Relaxed structures: YScSbAsO8

In YScSbAsO8, every Sc atom was replaced by Al or In. Each began in the structure of YScSbAsO8, and the atoms and the lattice relaxed within its symmetry.

YScSbAsO8 (I-4m2), relaxed in r2SCAN (our DFT code):
{"group": "I-4m2", "cell": {"a": 6.949, "c": 6.482}, "sites": [["As", "2c", 0, 0.5, 0.25], ["O", "8i", 0, 0.1993, 0.6939], ["O", "8i", 0, 0.3194, 0.0765], ["Sb", "2b", 0, 0, 0.5], ["Sc", "2d", 0, 0.5, 0.75], ["Y", "2a", 0, 0, 0]]}

YScSbAsO8 (I-4m2), relaxed in r2SCAN+D3(BJ)-ATM+SOC (our DFT code):
{"group": "I-4m2", "cell": {"a": 6.934, "c": 6.471}, "sites": [["As", "2c", 0, 0.5, 0.25], ["O", "8i", 0, 0.1995, 0.694], ["O", "8i", 0, 0.3192, 0.0763], ["Sb", "2b", 0, 0, 0.5], ["Sc", "2d", 0, 0.5, 0.75], ["Y", "2a", 0, 0, 0]]}

YScSbAsO8 (I-4m2), relaxed in AM05 (SIESTA):
{"group": "I-4m2", "cell": {"a": 6.98, "c": 6.513}, "sites": [["As", "2c", 0, 0.5, 0.25], ["O", "8i", 0, 0.199, 0.7011], ["O", "8i", 0, 0.3193, 0.0697], ["Sb", "2b", 0, 0, 0.5], ["Sc", "2d", 0, 0.5, 0.75], ["Y", "2a", 0, 0, 0]]}

YAlSbAsO8 (I-4m2), unstable to distortion according to a learned potential, relaxed in PBEsol (our DFT code):
{"group": "I-4m2", "cell": {"a": 6.681, "c": 6.528}, "sites": [["Al", "2d", 0, 0.5, 0.75], ["As", "2c", 0, 0.5, 0.25], ["O", "8i", 0, 0.2126, 0.6937], ["O", "8i", 0, 0.3157, 0.0752], ["Sb", "2b", 0, 0, 0.5], ["Y", "2a", 0, 0, 0]]}

YAlSbAsO8 (I-4m2), unstable to distortion according to a learned potential, relaxed in r2SCAN+D3(BJ)-ATM+SOC (our DFT code):
{"group": "I-4m2", "cell": {"a": 6.651, "c": 6.56}, "sites": [["Al", "2d", 0, 0.5, 0.75], ["As", "2c", 0, 0.5, 0.25], ["O", "8i", 0, 0.2145, 0.6894], ["O", "8i", 0, 0.3148, 0.0795], ["Sb", "2b", 0, 0, 0.5], ["Y", "2a", 0, 0, 0]]}

YAlSbAsO8 (I-4m2), unstable to distortion according to a learned potential, relaxed in AM05 (SIESTA):
{"group": "I-4m2", "cell": {"a": 6.733, "c": 6.564}, "sites": [["Al", "2d", 0, 0.5, 0.75], ["As", "2c", 0, 0.5, 0.25], ["O", "8i", 0, 0.2109, 0.6993], ["O", "8i", 0, 0.3166, 0.0705], ["Sb", "2b", 0, 0, 0.5], ["Y", "2a", 0, 0, 0]]}

YInSbAsO8 (I-4m2), relaxed in PBEsol (our DFT code):
{"group": "I-4m2", "cell": {"a": 6.988, "c": 6.521}, "sites": [["As", "2c", 0, 0.5, 0.25], ["In", "2d", 0, 0.5, 0.75], ["O", "8i", 0, 0.1945, 0.6999], ["O", "8i", 0, 0.3181, 0.0772], ["Sb", "2b", 0, 0, 0.5], ["Y", "2a", 0, 0, 0]]}

YInSbAsO8 (I-4m2), relaxed in r2SCAN+D3(BJ)-ATM+SOC (our DFT code):
{"group": "I-4m2", "cell": {"a": 6.969, "c": 6.527}, "sites": [["As", "2c", 0, 0.5, 0.25], ["In", "2d", 0, 0.5, 0.75], ["O", "8i", 0, 0.1955, 0.6966], ["O", "8i", 0, 0.3183, 0.0795], ["Sb", "2b", 0, 0, 0.5], ["Y", "2a", 0, 0, 0]]}

YInSbAsO8 (I-4m2), relaxed in AM05 (SIESTA):
{"group": "I-4m2", "cell": {"a": 7.054, "c": 6.579}, "sites": [["As", "2c", 0, 0.5, 0.25], ["In", "2d", 0, 0.5, 0.75], ["O", "8i", 0, 0.1928, 0.7047], ["O", "8i", 0, 0.318, 0.0743], ["Sb", "2b", 0, 0, 0.5], ["Y", "2a", 0, 0, 0]]}

YAlSbAsO8 (I-4m2), held on the lattice of YScSbAsO8, relaxed in r2SCAN (our DFT code):
{"group": "I-4m2", "cell": {"a": 6.949, "c": 6.482}, "sites": [["Al", "2d", 0, 0.5, 0.75], ["As", "2c", 0, 0.5, 0.25], ["O", "8i", 0, 0.209, 0.6915], ["O", "8i", 0, 0.3193, 0.0758], ["Sb", "2b", 0, 0, 0.5], ["Y", "2a", 0, 0, 0]]}

YAlSbAsO8 (I-4m2), held on the lattice of YScSbAsO8, relaxed in PBEsol (our DFT code):
{"group": "I-4m2", "cell": {"a": 6.941, "c": 6.458}, "sites": [["Al", "2d", 0, 0.5, 0.75], ["As", "2c", 0, 0.5, 0.25], ["O", "8i", 0, 0.2079, 0.6955], ["O", "8i", 0, 0.3196, 0.0718], ["Sb", "2b", 0, 0, 0.5], ["Y", "2a", 0, 0, 0]]}

YAlSbAsO8 (I-4m2), held on the lattice of YScSbAsO8, relaxed in r2SCAN+D3(BJ)-ATM+SOC (our DFT code):
{"group": "I-4m2", "cell": {"a": 6.934, "c": 6.471}, "sites": [["Al", "2d", 0, 0.5, 0.75], ["As", "2c", 0, 0.5, 0.25], ["O", "8i", 0, 0.2094, 0.6915], ["O", "8i", 0, 0.3191, 0.0756], ["Sb", "2b", 0, 0, 0.5], ["Y", "2a", 0, 0, 0]]}

YAlSbAsO8 (I-4m2), held on the lattice of YScSbAsO8, relaxed in AM05 (SIESTA):
{"group": "I-4m2", "cell": {"a": 6.981, "c": 6.513}, "sites": [["Al", "2d", 0, 0.5, 0.75], ["As", "2c", 0, 0.5, 0.25], ["O", "8i", 0, 0.2065, 0.7009], ["O", "8i", 0, 0.32, 0.0675], ["Sb", "2b", 0, 0, 0.5], ["Y", "2a", 0, 0, 0]]}
